Crystal record: TaWCrC (P-3m1)

TaWCrC was derived from TaVCrC (P-3m1; itself made from TiVAlC by substitution) by replacing V by W.

Quantum ESPRESSO relaxed the cell in LDA, with GBRV 1.5 ultrasoft LDA pseudopotentials, cutoffs of 50 Ry for the orbitals and 400 Ry for the density, and Gaussian smearing of 0.1 eV. That geometry also served for r2SCAN (VASP). A copy was also relaxed with the machine-learned potential PET-OMat-S.

Computing times, on virtual CPUs of a shared server
Method | k-points | One run
LDA (Quantum ESPRESSO) | 14×14×3 | 94 s on 8 CPUs
r2SCAN (VASP) | 14×14×3 | not given
PET-OMat-S | n/a | under 1 s on 1 CPU
One run is the wall time to compute the 8-atom cell from scratch, at fixed geometry with those k-points, plus any analysis of its bands, orbitals and charges, which differs between methods.

The density of states is a broadened average over interpolated bands, and can be 20% or more from the value at the Fermi level itself. The properties listed below are for a state with no moment on Cr. The formation energy's elemental references include diamond-cubic C.

data_TaWCrC
_symmetry_space_group_name_H-M 'P-3m1'
_symmetry_Int_Tables_number 164
_cell_length_a 2.974
_cell_length_b 2.974
_cell_length_c 13.121
_cell_angle_alpha 90
_cell_angle_beta 90
_cell_angle_gamma 120
loop_
_atom_site_label
_atom_site_fract_x
_atom_site_fract_y
_atom_site_fract_z
C1 0 0 0.5
C2 0 0 0
W1 0.6667 0.3333 0.0947
Cr1 0.3333 0.6667 0.2431
Ta1 0.6667 0.3333 0.4009

Formation energy (eV/atom): LDA gives 0.064, PET-OMat-S gives 0.029
Volume per atom (Å³): LDA gives 12.56, PET-OMat-S gives 13.45
Bulk modulus (GPa): PET-OMat-S gives 195
Density of states at E_F (states/eV per atom): LDA gives 0.81, r2SCAN gives 0.72

It has no band gap in LDA.

At 0 K, PET-OMat-S finds no imaginary vibration in a supercell of 32 atoms. In LDA it is unstable against its elements.